Crystal record: NaUSe4 (R-3m)

This crystal was derived from NaUO4 (R-3m) by replacing O by Se.

The geometry is from PBEsol (VASP, 520 eV cutoff) under symmetry constraints. Values from the hybrid HSE06 (our DFT code), the machine-learned potential SevenNet-l3i5 and r2SCAN (our DFT code) follow a separate relaxation.

Computing times, on virtual CPUs of a shared AMD EPYC server
Method | k-points | One run
PBEsol (VASP) | 9×9×9 | not given
r2SCAN (our DFT code) | 9×9×9 | 48 s on 1 CPU
MS-PBEl (VASP) | 9×9×9 | not given
HSE06 (our DFT code) | 7×7×7 | 3.6 min on 8 CPUs
SevenNet-l3i5 | n/a | under 1 s on 1 CPU
One run is the wall time to compute the 6-atom cell from scratch, at fixed geometry with those k-points, plus any analysis of its bands, orbitals and charges, which differs between methods.

A machine-learned potential finds that this structure, once disturbed, distorts and gains at least 60 meV per atom. Spin-orbit coupling is left out of the properties listed below, though it is strong in a 5f shell. Spin-orbit coupling splits 5f bands by about 1 eV, so the gaps, masses and densities of states of a method without it are rough. HSE06 tends to make a metal's bands too wide and its moments too large, so a GGA is often nearer to measurement. The density of states is a broadened average over interpolated bands, and can be 20% or more from the value at the Fermi level itself. A review of the runs doubts the density of states, formation energy and volume per atom from MS-PBEl (VASP) and HSE06 (our DFT code), as this method may have relaxed the cell to another structure than the given one.

The crystal is trigonal (R-3m). Its primitive cell in fractional coordinates:
a, b, c = 4.903, 4.903, 7.718 Å; α, β, γ = 90°, 108.52°, 120°
Se 0.7575 0.8788 0.6363
Se 0.2425 0.1212 0.3637
Se 0.2866 0.6433 0.9299
Se 0.7134 0.3567 0.0701
Na 0 0.5 0.5
U 0 0 0

Property | Method and value
Formation energy (eV/atom) | PBEsol gives −0.691, HSE06 gives −0.818, SevenNet-l3i5 gives −0.831, r2SCAN gives −0.874
Volume per atom (Å³) | PBEsol gives 24.91, HSE06 gives 26.27, SevenNet-l3i5 gives 26.44, r2SCAN gives 26.15
Density of states at E_F (states/eV per atom) | PBEsol gives 1.06, HSE06 gives 0.67, r2SCAN gives 1.07
Highest phonon at Γ (cm⁻¹) | PBEsol gives 219, SevenNet-l3i5 gives 203, r2SCAN gives 214

It has no band gap in PBEsol, and the states at the Fermi level are mainly Se p and U f. It has none in HSE06 either.

At 0 K, PBEsol finds no imaginary vibration at the zone centre, though PBEsol in our DFT code finds it unstable against strain.